Relaxed structures: HfPdAgAl

In HfPdAgAl, one Al atom in 8 was replaced by Ge, Sn or Pb. All runs used one cell of 32 atoms, in which the atoms and the lattice relaxed.

HfPdAgAl (F-43m), relaxed in HSEsol:
{"group": "F-43m", "cell": {"a": 6.426}, "sites": [["Ag", "4c", 0.25, 0.25, 0.25], ["Al", "4b", 0, 0, 0.5], ["Hf", "4a", 0, 0, 0], ["Pd", "4d", 0.25, 0.25, 0.75]]}

Ge substituting for Al in HfPdAgAl (F-43m), 1 in 8, relaxed in r2SCAN:
{"group": "F-43m", "cell": {"a": 12.937}, "sites": [["Ag", "16e", 0.1214, 0.1214, 0.8786], ["Ag", "16e", 0.127, 0.127, 0.373], ["Al", "4c", 0.25, 0.25, 0.25], ["Al", "24f", 0, 0, 0.2506], ["Ge", "4d", 0.25, 0.25, 0.75], ["Hf", "4a", 0, 0, 0], ["Hf", "4b", 0, 0, 0.5], ["Hf", "24g", 0.0031, 0.25, 0.75], ["Pd", "16e", 0.1218, 0.1218, 0.6218], ["Pd", "16e", 0.1267, 0.1267, 0.1267]]}

Ge substituting for Al in HfPdAgAl (F-43m), 1 in 8, relaxed in PBEsol:
{"group": "F-43m", "cell": {"a": 12.867}, "sites": [["Ag", "16e", 0.1216, 0.1216, 0.8784], ["Ag", "16e", 0.127, 0.127, 0.373], ["Al", "4c", 0.25, 0.25, 0.25], ["Al", "24f", 0, 0, 0.2507], ["Ge", "4d", 0.25, 0.25, 0.75], ["Hf", "4a", 0, 0, 0], ["Hf", "4b", 0, 0, 0.5], ["Hf", "24g", 0.0031, 0.25, 0.75], ["Pd", "16e", 0.1222, 0.1222, 0.6222], ["Pd", "16e", 0.1266, 0.1266, 0.1266]]}

Ge substituting for Al in HfPdAgAl (F-43m), 1 in 8, relaxed in HSE06:
{"group": "F-43m", "cell": {"a": 12.963}, "sites": [["Ag", "16e", 0.1219, 0.1219, 0.8781], ["Ag", "16e", 0.1266, 0.1266, 0.3734], ["Al", "4c", 0.25, 0.25, 0.25], ["Al", "24f", 0, 0, 0.2506], ["Ge", "4d", 0.25, 0.25, 0.75], ["Hf", "4a", 0, 0, 0], ["Hf", "4b", 0, 0, 0.5], ["Hf", "24g", 0.0025, 0.25, 0.75], ["Pd", "16e", 0.1226, 0.1226, 0.6226], ["Pd", "16e", 0.1264, 0.1264, 0.1264]]}

Ge substituting for Al in HfPdAgAl (F-43m), 1 in 8, relaxed in HSEsol:
{"group": "F-43m", "cell": {"a": 12.851}, "sites": [["Ag", "16e", 0.1219, 0.1219, 0.8781], ["Ag", "16e", 0.1267, 0.1267, 0.3733], ["Al", "4c", 0.25, 0.25, 0.25], ["Al", "24f", 0, 0, 0.2506], ["Ge", "4d", 0.25, 0.25, 0.75], ["Hf", "4a", 0, 0, 0], ["Hf", "4b", 0, 0, 0.5], ["Hf", "24g", 0.0026, 0.25, 0.75], ["Pd", "16e", 0.1228, 0.1228, 0.6228], ["Pd", "16e", 0.1263, 0.1263, 0.1263]]}

Sn substituting for Al in HfPdAgAl (F-43m), 1 in 8, relaxed in r2SCAN:
{"group": "F-43m", "cell": {"a": 12.98}, "sites": [["Ag", "16e", 0.1206, 0.1206, 0.8794], ["Ag", "16e", 0.126, 0.126, 0.374], ["Al", "4c", 0.25, 0.25, 0.25], ["Al", "24f", 0, 0, 0.2506], ["Hf", "4a", 0, 0, 0], ["Hf", "4b", 0, 0, 0.5], ["Hf", "24g", 0.0007, 0.25, 0.75], ["Pd", "16e", 0.1208, 0.1208, 0.6208], ["Pd", "16e", 0.1263, 0.1263, 0.1263], ["Sn", "4d", 0.25, 0.25, 0.75]]}

Sn substituting for Al in HfPdAgAl (F-43m), 1 in 8, relaxed in PBEsol:
{"group": "F-43m", "cell": {"a": 12.909}, "sites": [["Ag", "16e", 0.1207, 0.1207, 0.8793], ["Ag", "16e", 0.1261, 0.1261, 0.3739], ["Al", "4c", 0.25, 0.25, 0.25], ["Al", "24f", 0, 0, 0.2506], ["Hf", "4a", 0, 0, 0], ["Hf", "4b", 0, 0, 0.5], ["Hf", "24g", 0.001, 0.25, 0.75], ["Pd", "16e", 0.1209, 0.1209, 0.6209], ["Pd", "16e", 0.1262, 0.1262, 0.1262], ["Sn", "4d", 0.25, 0.25, 0.75]]}

Sn substituting for Al in HfPdAgAl (F-43m), 1 in 8, relaxed in HSE06:
{"group": "F-43m", "cell": {"a": 13.005}, "sites": [["Ag", "16e", 0.121, 0.121, 0.879], ["Ag", "16e", 0.1257, 0.1257, 0.3743], ["Al", "4c", 0.25, 0.25, 0.25], ["Al", "24f", 0, 0, 0.2506], ["Hf", "4a", 0, 0, 0], ["Hf", "4b", 0, 0, 0.5], ["Hf", "24g", 0.0004, 0.25, 0.75], ["Pd", "16e", 0.1214, 0.1214, 0.6214], ["Pd", "16e", 0.126, 0.126, 0.126], ["Sn", "4d", 0.25, 0.25, 0.75]]}

Sn substituting for Al in HfPdAgAl (F-43m), 1 in 8, relaxed in HSEsol:
{"group": "F-43m", "cell": {"a": 12.893}, "sites": [["Ag", "16e", 0.121, 0.121, 0.879], ["Ag", "16e", 0.1258, 0.1258, 0.3742], ["Al", "4c", 0.25, 0.25, 0.25], ["Al", "24f", 0, 0, 0.2506], ["Hf", "4a", 0, 0, 0], ["Hf", "4b", 0, 0, 0.5], ["Hf", "24g", 0.0005, 0.25, 0.75], ["Pd", "16e", 0.1214, 0.1214, 0.6214], ["Pd", "16e", 0.1259, 0.1259, 0.1259], ["Sn", "4d", 0.25, 0.25, 0.75]]}

Pb substituting for Al in HfPdAgAl (F-43m), 1 in 8, relaxed in r2SCAN:
{"group": "F-43m", "cell": {"a": 13.004}, "sites": [["Ag", "16e", 0.1194, 0.1194, 0.8806], ["Ag", "16e", 0.1261, 0.1261, 0.3739], ["Al", "4c", 0.25, 0.25, 0.25], ["Al", "24f", 0, 0, 0.2507], ["Hf", "4a", 0, 0, 0], ["Hf", "4b", 0, 0, 0.5], ["Hf", "24g", 0.0005, 0.25, 0.75], ["Pb", "4d", 0.25, 0.25, 0.75], ["Pd", "16e", 0.1187, 0.1187, 0.6187], ["Pd", "16e", 0.1266, 0.1266, 0.1266]]}

Pb substituting for Al in HfPdAgAl (F-43m), 1 in 8, relaxed in PBEsol:
{"group": "F-43m", "cell": {"a": 12.932}, "sites": [["Ag", "16e", 0.1195, 0.1195, 0.8805], ["Ag", "16e", 0.1263, 0.1263, 0.3737], ["Al", "4c", 0.25, 0.25, 0.25], ["Al", "24f", 0, 0, 0.2507], ["Hf", "4a", 0, 0, 0], ["Hf", "4b", 0, 0, 0.5], ["Hf", "24g", 0.0009, 0.25, 0.75], ["Pb", "4d", 0.25, 0.25, 0.75], ["Pd", "16e", 0.1189, 0.1189, 0.6189], ["Pd", "16e", 0.1265, 0.1265, 0.1265]]}

Pb substituting for Al in HfPdAgAl (F-43m), 1 in 8, relaxed in HSE06:
{"group": "F-43m", "cell": {"a": 13.028}, "sites": [["Ag", "16e", 0.1198, 0.1198, 0.8802], ["Ag", "16e", 0.1259, 0.1259, 0.3741], ["Al", "4c", 0.25, 0.25, 0.25], ["Al", "24f", 0, 0, 0.2507], ["Hf", "4a", 0, 0, 0], ["Hf", "4b", 0, 0, 0.5], ["Hf", "24g", 0.0002, 0.25, 0.75], ["Pb", "4d", 0.25, 0.25, 0.75], ["Pd", "16e", 0.1193, 0.1193, 0.6193], ["Pd", "16e", 0.1263, 0.1263, 0.1263]]}

Pb substituting for Al in HfPdAgAl (F-43m), 1 in 8, relaxed in HSEsol:
{"group": "F-43m", "cell": {"a": 12.915}, "sites": [["Ag", "16e", 0.1198, 0.1198, 0.8802], ["Ag", "16e", 0.126, 0.126, 0.374], ["Al", "4c", 0.25, 0.25, 0.25], ["Al", "24f", 0, 0, 0.2507], ["Hf", "4a", 0, 0, 0], ["Hf", "4b", 0, 0, 0.5], ["Hf", "24g", 0.0004, 0.25, 0.75], ["Pb", "4d", 0.25, 0.25, 0.75], ["Pd", "16e", 0.1194, 0.1194, 0.6194], ["Pd", "16e", 0.1262, 0.1262, 0.1262]]}
